Computed properties of ZrWIr6 (P-6m2)

ZrWIr6 was modelled from TaWIr6 (P-6m2) by replacing Ta by Zr.

How was it computed?
r2SCAN: meta-GGA DFT, gave the structure
HSE06: hybrid DFT, relaxed for itself
PBEsol: plane-wave DFT, relaxed for itself

Computing times, on virtual CPUs of a shared AMD EPYC server
Method | k-points | One run
r2SCAN | 8×8×9 | 64 s on 1 CPU
PBEsol | 8×8×9 | 44 s on 1 CPU
r2SCAN+D3(BJ) | 8×8×9 | 45 s on 1 CPU
HSE06 | 7×7×7 | 47 s on 8 CPUs
HISS+SOC | 7×7×7 | 2.9 min on 16 CPUs
One run is the wall time to compute the 8-atom cell from scratch, at fixed geometry with those k-points, plus any analysis of its bands, orbitals and charges, which differs between methods.

The resistivity is only the part that phonons cause in a perfect, ordered crystal, by the Boltzmann equation with harmonic phonons and no thermal expansion. In tests, half of 74 compounds measured 1.1 to 2 times r2SCAN's value, or 1.2 to 2.1 times PBEsol's, in part from their defects. A quarter measured more, carbides often several times as much, and a few about a third less than was computed. Spin-orbit coupling is left out, and can matter with Ir or W: in tests with Ta, W, Re, Ir and Pt, leaving it out put the resistivity 4 to 36% low. The mean over directions is the inverse of the mean conductivity, and is near a polycrystal's value. HSE06 tends to make a metal's bands too wide and its moments too large, so a GGA is often nearer to measurement.

What does the calculation predict?
Property | r2SCAN | HSE06 | PBEsol
Formation energy (eV/atom) | −0.584 | −0.671 | −0.550
Volume per atom (Å³) | 14.95 | 14.74 | 14.74
Resistivity from phonons at 300 K (mean over directions), in μΩ cm | 11.0 | n/a | 10.6
Bulk modulus (GPa) | n/a | n/a | 339

It has no band gap in r2SCAN, and the states at the Fermi level are mainly Ir d. It has none in HSE06 or HISS+SOC either.

What is known of its stability?
At 0 K, r2SCAN finds no imaginary vibration in a supercell of 96 atoms.

Where are the atoms?
The crystal is hexagonal, P-6m2 (No. 187), with a = 5.558 Å, c = 4.468 Å. Its sites are Zr 1e (2/3, 1/3, 0); W 1b (0, 0, 1/2); Ir 3j (0.1668, 0.3335, 0), 3k (0.0129, 0.5065, 1/2).